Relaxed structures: Sc3Cu2Al7

One point defect at a time was put into Sc3Cu2Al7: Al vacancy (6-fold site); Sc vacancy (16-fold site). The perfect cell has 36 atoms. Its lattice was held, and the atoms relaxed.

Sc3Cu2Al7 (C2/m), relaxed in r2SCAN:
{"group": "C2/m", "cell": {"a": 9.198, "b": 5.31, "c": 8.784, "beta": 110.43}, "sites": [["Al", "2d", 0, 0.5, 0.5], ["Al", "4i", 0.0827, 0.5, 0.2394], ["Al", "8j", 0.1717, 0.2456, 0.7605], ["Cu", "4i", 0.1653, 0.5, 0.9956], ["Sc", "2a", 0, 0, 0], ["Sc", "4i", 0.143, 0, 0.4289]]}

Sc3Cu2Al7 (C2/m), relaxed in PBEsol:
{"group": "C2/m", "cell": {"a": 9.169, "b": 5.294, "c": 8.752, "beta": 110.44}, "sites": [["Al", "2d", 0, 0.5, 0.5], ["Al", "4i", 0.0829, 0.5, 0.2396], ["Al", "8j", 0.1717, 0.2455, 0.7604], ["Cu", "4i", 0.1653, 0.5, 0.9955], ["Sc", "2a", 0, 0, 0], ["Sc", "4i", 0.143, 0, 0.4289]]}

A neutral Al vacancy (6-fold site) in Sc3Cu2Al7 (C2/m), 36-atom cell, relaxed in r2SCAN:
{"group": "C2/m", "cell": {"a": 9.198, "b": 15.931, "c": 8.784, "beta": 110.43}, "sites": [["Al", "4h", 0, 0.3333, 0.5], ["Al", "4i", 0.085, 0, 0.2582], ["Al", "8j", 0.0815, 0.3348, 0.2357], ["Al", "8j", 0.1644, 0.0828, 0.7451], ["Al", "8j", 0.1712, 0.2479, 0.7642], ["Al", "8j", 0.1755, 0.4184, 0.7612], ["Cu", "4i", 0.1557, 0, 0.9939], ["Cu", "8j", 0.1711, 0.3381, 0.9986], ["Sc", "2b", 0, 0.5, 0], ["Sc", "4g", 0, 0.1671, 0], ["Sc", "4i", 0.1374, 0.5, 0.4272], ["Sc", "8j", 0.1447, 0.1695, 0.4279]]}

A neutral Al vacancy (6-fold site) in Sc3Cu2Al7 (C2/m), 36-atom cell, relaxed in PBEsol:
{"group": "C2/m", "cell": {"a": 9.169, "b": 15.881, "c": 8.752, "beta": 110.44}, "sites": [["Al", "4h", 0, 0.3331, 0.5], ["Al", "4i", 0.0858, 0, 0.2619], ["Al", "8j", 0.0811, 0.335, 0.2349], ["Al", "8j", 0.163, 0.0827, 0.741], ["Al", "8j", 0.1714, 0.2478, 0.7654], ["Al", "8j", 0.1762, 0.4185, 0.7608], ["Cu", "4i", 0.1542, 0, 0.9926], ["Cu", "8j", 0.1726, 0.3397, 0.9991], ["Sc", "2b", 0, 0.5, 0], ["Sc", "4g", 0, 0.1673, 0], ["Sc", "4i", 0.1365, 0.5, 0.4273], ["Sc", "8j", 0.145, 0.1702, 0.4278]]}

A neutral Sc vacancy (16-fold site) in Sc3Cu2Al7 (C2/m), 36-atom cell, relaxed in r2SCAN:
35
Lattice="0 3.066 -8.2312 7.9657 4.599 0 7.9657 -4.599 0" pbc="T T T"
Cu 7.966 1.446 -8.179
Cu 2.588 1.567 -8.195
Cu 13.343 1.567 -8.195
Al 4.003 0.748 -6.297
Al 11.929 0.748 -6.297
Al 6.6 0.773 -6.255
Al 9.332 0.773 -6.255
Al 7.966 3.097 -6.308
Al 2.693 3.086 -6.249
Al 13.239 3.086 -6.249
Al 6.644 5.336 -6.24
Al 9.288 5.336 -6.24
Sc 5.317 3.062 -4.703
Sc 10.614 3.062 -4.703
Al 2.71 1.513 -4.111
Al 13.222 1.513 -4.111
Al 7.966 1.571 -4.115
Sc 5.393 -0.05 -3.551
Sc 10.538 -0.05 -3.551
Sc 7.966 4.696 -3.554
Al 6.644 -2.286 -1.954
Al 9.288 -2.286 -1.954
Al 2.676 -0.033 -1.99
Al 13.256 -0.033 -1.99
Al 6.614 2.32 -1.99
Al 9.318 2.32 -1.99
Al 7.966 0.002 -1.884
Al 4.011 2.304 -1.941
Al 11.92 2.304 -1.941
Sc 7.966 -4.568 -0.029
Sc 5.332 -0.012 -0.008
Sc 10.6 -0.012 -0.008
Cu 2.632 1.482 -0.029
Cu 13.299 1.482 -0.029
Cu 7.966 1.659 -0.021

A neutral Sc vacancy (16-fold site) in Sc3Cu2Al7 (C2/m), 36-atom cell, relaxed in PBEsol:
35
Lattice="0 3.0563 -8.2008 7.9404 4.5844 0 7.9404 -4.5844 0" pbc="T T T"
Cu 7.94 1.413 -8.151
Cu 2.553 1.576 -8.162
Cu 13.328 1.576 -8.162
Al 3.987 0.748 -6.292
Al 11.894 0.748 -6.292
Al 7.94 3.085 -6.303
Al 6.574 0.772 -6.224
Al 9.307 0.772 -6.224
Al 2.687 3.079 -6.217
Al 13.194 3.079 -6.217
Al 6.624 5.316 -6.205
Al 9.256 5.316 -6.205
Sc 5.302 3.052 -4.687
Sc 10.579 3.052 -4.687
Al 2.715 1.508 -4.095
Al 13.166 1.508 -4.095
Al 7.94 1.565 -4.101
Sc 5.375 -0.048 -3.535
Sc 10.506 -0.048 -3.535
Sc 7.94 4.68 -3.543
Al 6.624 -2.275 -1.96
Al 9.257 -2.275 -1.96
Al 2.67 -0.036 -1.99
Al 13.21 -0.036 -1.99
Al 6.59 2.311 -1.99
Al 9.291 2.311 -1.99
Al 7.94 0.003 -1.861
Al 3.998 2.295 -1.916
Al 11.883 2.295 -1.916
Sc 7.94 -4.555 -0.027
Sc 5.314 -0.012 -0.011
Sc 10.567 -0.012 -0.011
Cu 2.598 1.463 -0.03
Cu 13.283 1.463 -0.03
Cu 7.94 1.683 -0.021
